Relaxed structures: C9H8ClNO3

Hydrostatic pressure was applied to C9H8ClNO3. The atoms and the lattice relaxed at each pressure.

C9H8ClNO3 (P-1), relaxed in HSE06+D3 (VASP):
{"group": "P-1", "cell": {"a": 6.655, "b": 7.422, "c": 10.907, "alpha": 99.03, "beta": 93.82, "gamma": 116.31}, "sites": [["C", "2i", 0.0139, 0.6378, 0.821], ["C", "2i", 0.0714, 0.7425, 0.9451], ["C", "2i", 0.1465, 0.5548, 0.7692], ["C", "2i", 0.2634, 0.7658, 0.019], ["C", "2i", 0.3022, 0.0428, 0.5883], ["C", "2i", 0.3243, 0.871, 0.1517], ["C", "2i", 0.3396, 0.5787, 0.8423], ["C", "2i", 0.3958, 0.2488, 0.5515], ["C", "2i", 0.3986, 0.6839, 0.9659], ["Cl", "2i", 0.1657, 0.9851, 0.2108], ["H", "2i", 0.0351, 0.1956, 0.0151], ["H", "2i", 0.0987, 0.4708, 0.6727], ["H", "2i", 0.138, 0.3828, 0.235], ["H", "2i", 0.1603, 0.0225, 0.6389], ["H", "2i", 0.24, 0.9238, 0.5025], ["H", "2i", 0.3038, 0.4226, 0.4753], ["H", "2i", 0.4447, 0.5141, 0.8031], ["H", "2i", 0.4509, 0.2964, 0.9771], ["N", "2i", 0.489, 0.8753, 0.2204], ["O", "2i", 0.237, 0.2857, 0.5023], ["O", "2i", 0.4003, 0.6335, 0.4338], ["O", "2i", 0.4687, 0.0169, 0.6584]]}

C9H8ClNO3 (P-1), relaxed in rVV10 (our DFT code):
{"group": "P-1", "cell": {"a": 6.652, "b": 7.281, "c": 10.876, "alpha": 99.26, "beta": 92.63, "gamma": 117.04}, "sites": [["C", "2i", 0.0098, 0.6319, 0.818], ["C", "2i", 0.0678, 0.7418, 0.9428], ["C", "2i", 0.1427, 0.5451, 0.7653], ["C", "2i", 0.2604, 0.7659, 0.0165], ["C", "2i", 0.298, 0.0244, 0.5887], ["C", "2i", 0.3221, 0.8759, 0.1492], ["C", "2i", 0.3363, 0.5698, 0.838], ["C", "2i", 0.3941, 0.2385, 0.5527], ["C", "2i", 0.3959, 0.6799, 0.9623], ["Cl", "2i", 0.1574, 0.9924, 0.2112], ["H", "2i", 0.0384, 0.1931, 0.0167], ["H", "2i", 0.0947, 0.4572, 0.6685], ["H", "2i", 0.1425, 0.3896, 0.2376], ["H", "2i", 0.1535, 0.9999, 0.6408], ["H", "2i", 0.2386, 0.9025, 0.5023], ["H", "2i", 0.3031, 0.4176, 0.477], ["H", "2i", 0.4413, 0.5022, 0.7981], ["H", "2i", 0.4534, 0.2999, 0.9812], ["N", "2i", 0.4902, 0.8846, 0.2178], ["O", "2i", 0.2327, 0.2755, 0.5045], ["O", "2i", 0.3993, 0.6379, 0.4328], ["O", "2i", 0.4679, 0.9997, 0.6586]]}

C9H8ClNO3 (P-1), relaxed in r2SCAN+D3(BJ) (our DFT code):
{"group": "P-1", "cell": {"a": 6.766, "b": 7.277, "c": 10.738, "alpha": 98.37, "beta": 93.07, "gamma": 117.49}, "sites": [["C", "2i", 0.013, 0.6364, 0.8193], ["C", "2i", 0.0718, 0.7449, 0.9442], ["C", "2i", 0.1411, 0.5497, 0.7667], ["C", "2i", 0.2602, 0.7675, 0.0182], ["C", "2i", 0.3012, 0.0256, 0.5889], ["C", "2i", 0.3234, 0.8769, 0.1513], ["C", "2i", 0.3303, 0.5726, 0.8398], ["C", "2i", 0.3907, 0.6813, 0.9642], ["C", "2i", 0.3947, 0.2397, 0.5525], ["Cl", "2i", 0.1664, 0.9936, 0.213], ["H", "2i", 0.0306, 0.1902, 0.0152], ["H", "2i", 0.0927, 0.4633, 0.6696], ["H", "2i", 0.1362, 0.3841, 0.2365], ["H", "2i", 0.1606, 0.9994, 0.6419], ["H", "2i", 0.2414, 0.9058, 0.5021], ["H", "2i", 0.3073, 0.4189, 0.4777], ["H", "2i", 0.4317, 0.5054, 0.7998], ["H", "2i", 0.4615, 0.2993, 0.979], ["N", "2i", 0.4882, 0.8849, 0.2198], ["O", "2i", 0.2374, 0.2769, 0.505], ["O", "2i", 0.4032, 0.6372, 0.4339], ["O", "2i", 0.4677, 0.0012, 0.6579]]}

C9H8ClNO3 (P-1), at 1.5 GPa, relaxed in HSE06+D3 (VASP):
{"group": "P-1", "cell": {"a": 6.441, "b": 7.093, "c": 10.578, "alpha": 79.63, "beta": 87.9, "gamma": 64.04}, "sites": [["C", "2i", 0.1556, 0.2378, 0.4495], ["C", "2i", 0.2315, 0.4296, 0.833], ["C", "2i", 0.2741, 0.0232, 0.4108], ["C", "2i", 0.2809, 0.3223, 0.9588], ["C", "2i", 0.322, 0.741, 0.0616], ["C", "2i", 0.3724, 0.6343, 0.1878], ["C", "2i", 0.4053, 0.4514, 0.759], ["C", "2i", 0.4459, 0.8714, 0.8525], ["C", "2i", 0.4948, 0.7627, 0.987], ["Cl", "2i", 0.167, 0.9778, 0.7909], ["H", "2i", 0.0561, 0.4979, 0.793], ["H", "2i", 0.1197, 0.5803, 0.4746], ["H", "2i", 0.1471, 0.3034, 0.0168], ["H", "2i", 0.1483, 0.8054, 0.0206], ["H", "2i", 0.1511, 0.995, 0.3587], ["H", "2i", 0.2379, 0.6144, 0.2443], ["H", "2i", 0.3367, 0.9022, 0.4979], ["H", "2i", 0.3674, 0.5374, 0.661], ["N", "2i", 0.3935, 0.115, 0.2162], ["O", "2i", 0.0437, 0.7259, 0.5015], ["O", "2i", 0.2415, 0.364, 0.4352], ["O", "2i", 0.4674, 0.0031, 0.3388]]}

C9H8ClNO3 (P-1), at 1.5 GPa, relaxed in rVV10 (our DFT code):
{"group": "P-1", "cell": {"a": 6.444, "b": 6.985, "c": 10.582, "alpha": 80.11, "beta": 88.94, "gamma": 63.96}, "sites": [["C", "2i", 0.1623, 0.2301, 0.4483], ["C", "2i", 0.2279, 0.4359, 0.829], ["C", "2i", 0.2796, 0.3257, 0.9556], ["C", "2i", 0.2849, 0.0094, 0.4106], ["C", "2i", 0.32, 0.7397, 0.063], ["C", "2i", 0.373, 0.6299, 0.1901], ["C", "2i", 0.4018, 0.4585, 0.7555], ["C", "2i", 0.4415, 0.874, 0.8543], ["C", "2i", 0.4928, 0.7624, 0.9887], ["Cl", "2i", 0.1556, 0.983, 0.79], ["H", "2i", 0.0504, 0.506, 0.7881], ["H", "2i", 0.1143, 0.5864, 0.4756], ["H", "2i", 0.1443, 0.8064, 0.021], ["H", "2i", 0.1456, 0.3066, 0.0129], ["H", "2i", 0.1631, 0.9783, 0.3567], ["H", "2i", 0.2387, 0.6091, 0.2461], ["H", "2i", 0.3516, 0.8856, 0.498], ["H", "2i", 0.3617, 0.5472, 0.6571], ["N", "2i", 0.3986, 0.1094, 0.2143], ["O", "2i", 0.0383, 0.7357, 0.5028], ["O", "2i", 0.2449, 0.3624, 0.4339], ["O", "2i", 0.4804, 0.9906, 0.3392]]}

C9H8ClNO3 (P-1), at 3 GPa, relaxed in HSE06+D3 (VASP):
{"group": "P-1", "cell": {"a": 6.301, "b": 6.878, "c": 10.414, "alpha": 80.53, "beta": 88.92, "gamma": 64.59}, "sites": [["C", "2i", 0.1614, 0.2315, 0.451], ["C", "2i", 0.2266, 0.4317, 0.8268], ["C", "2i", 0.2775, 0.3248, 0.9545], ["C", "2i", 0.2833, 0.0126, 0.4105], ["C", "2i", 0.3183, 0.7389, 0.0651], ["C", "2i", 0.3701, 0.633, 0.1932], ["C", "2i", 0.4034, 0.4526, 0.7523], ["C", "2i", 0.442, 0.8697, 0.8545], ["C", "2i", 0.4937, 0.7604, 0.9902], ["Cl", "2i", 0.1587, 0.972, 0.7917], ["H", "2i", 0.0477, 0.5004, 0.786], ["H", "2i", 0.1191, 0.5828, 0.4732], ["H", "2i", 0.1414, 0.8035, 0.0228], ["H", "2i", 0.1419, 0.3062, 0.0131], ["H", "2i", 0.1583, 0.9823, 0.3564], ["H", "2i", 0.2336, 0.6133, 0.25], ["H", "2i", 0.3486, 0.8878, 0.4976], ["H", "2i", 0.3651, 0.5378, 0.6528], ["N", "2i", 0.3972, 0.1119, 0.2144], ["O", "2i", 0.0392, 0.7341, 0.4995], ["O", "2i", 0.2468, 0.3641, 0.4365], ["O", "2i", 0.4772, 0.9974, 0.338]]}

C9H8ClNO3 (P-1), at 3 GPa, relaxed in rVV10 (our DFT code):
{"group": "P-1", "cell": {"a": 6.315, "b": 7.019, "c": 9.986, "alpha": 83.44, "beta": 89.94, "gamma": 64.99}, "sites": [["C", "2i", 0.1636, 0.2256, 0.4543], ["C", "2i", 0.2322, 0.449, 0.8124], ["C", "2i", 0.2768, 0.3378, 0.9415], ["C", "2i", 0.281, 0.0076, 0.4104], ["C", "2i", 0.3143, 0.7311, 0.0703], ["C", "2i", 0.3599, 0.6212, 0.1999], ["C", "2i", 0.4142, 0.4697, 0.741], ["C", "2i", 0.4478, 0.8664, 0.8619], ["C", "2i", 0.4948, 0.7527, 0.9984], ["Cl", "2i", 0.1599, 0.9748, 0.7939], ["H", "2i", 0.0537, 0.5222, 0.7687], ["H", "2i", 0.1208, 0.58, 0.4734], ["H", "2i", 0.1366, 0.3207, 0.9974], ["H", "2i", 0.1383, 0.7994, 0.0242], ["H", "2i", 0.1541, 0.9748, 0.3547], ["H", "2i", 0.2187, 0.6024, 0.2534], ["H", "2i", 0.3496, 0.8889, 0.4995], ["H", "2i", 0.3801, 0.5595, 0.6412], ["N", "2i", 0.3898, 0.1121, 0.2066], ["O", "2i", 0.0425, 0.7336, 0.4967], ["O", "2i", 0.2543, 0.3525, 0.4418], ["O", "2i", 0.4756, 0.9882, 0.3324]]}

C9H8ClNO3 (P-1), at 3 GPa, relaxed in r2SCAN+D3(BJ) (our DFT code):
{"group": "P-1", "cell": {"a": 6.38, "b": 6.915, "c": 9.966, "alpha": 83.05, "beta": 89.87, "gamma": 64.54}, "sites": [["C", "2i", 0.1625, 0.2261, 0.4528], ["C", "2i", 0.2396, 0.4451, 0.8152], ["C", "2i", 0.2841, 0.3346, 0.9448], ["C", "2i", 0.2842, 0.0058, 0.4099], ["C", "2i", 0.3126, 0.7363, 0.0672], ["C", "2i", 0.3585, 0.6262, 0.1973], ["C", "2i", 0.4185, 0.4653, 0.7437], ["C", "2i", 0.4444, 0.8694, 0.8578], ["C", "2i", 0.4904, 0.7563, 0.9951], ["Cl", "2i", 0.1619, 0.9793, 0.7893], ["H", "2i", 0.0635, 0.518, 0.7711], ["H", "2i", 0.118, 0.5807, 0.4753], ["H", "2i", 0.139, 0.805, 0.0211], ["H", "2i", 0.1465, 0.3176, 0.001], ["H", "2i", 0.1631, 0.9716, 0.3521], ["H", "2i", 0.2203, 0.6072, 0.2511], ["H", "2i", 0.3499, 0.8857, 0.4993], ["H", "2i", 0.3842, 0.5546, 0.6433], ["N", "2i", 0.3951, 0.1112, 0.2104], ["O", "2i", 0.0395, 0.7348, 0.4997], ["O", "2i", 0.2487, 0.3555, 0.4412], ["O", "2i", 0.4767, 0.9893, 0.3356]]}

C9H8ClNO3 (P-1), at 6 GPa, relaxed in HSE06+D3 (VASP):
{"group": "P-1", "cell": {"a": 6.125, "b": 6.504, "c": 10.299, "alpha": 98.36, "beta": 90.83, "gamma": 114.05}, "sites": [["C", "2i", 0.168, 0.7758, 0.4496], ["C", "2i", 0.22, 0.5616, 0.8232], ["C", "2i", 0.2743, 0.6705, 0.9522], ["C", "2i", 0.298, 0.003, 0.4094], ["C", "2i", 0.312, 0.2588, 0.0667], ["C", "2i", 0.3672, 0.3669, 0.196], ["C", "2i", 0.4003, 0.5437, 0.7485], ["C", "2i", 0.4348, 0.1295, 0.8553], ["C", "2i", 0.4905, 0.2402, 0.9918], ["Cl", "2i", 0.1456, 0.0278, 0.791], ["H", "2i", 0.0359, 0.4876, 0.7822], ["H", "2i", 0.1172, 0.4096, 0.4739], ["H", "2i", 0.1303, 0.1906, 0.0235], ["H", "2i", 0.1369, 0.687, 0.0117], ["H", "2i", 0.1753, 0.0442, 0.3533], ["H", "2i", 0.229, 0.3863, 0.2531], ["H", "2i", 0.3603, 0.4564, 0.6481], ["H", "2i", 0.3681, 0.1313, 0.4974], ["N", "2i", 0.4036, 0.8912, 0.2137], ["O", "2i", 0.0329, 0.2516, 0.5019], ["O", "2i", 0.2492, 0.6295, 0.4356], ["O", "2i", 0.4916, 0.0079, 0.3384]]}
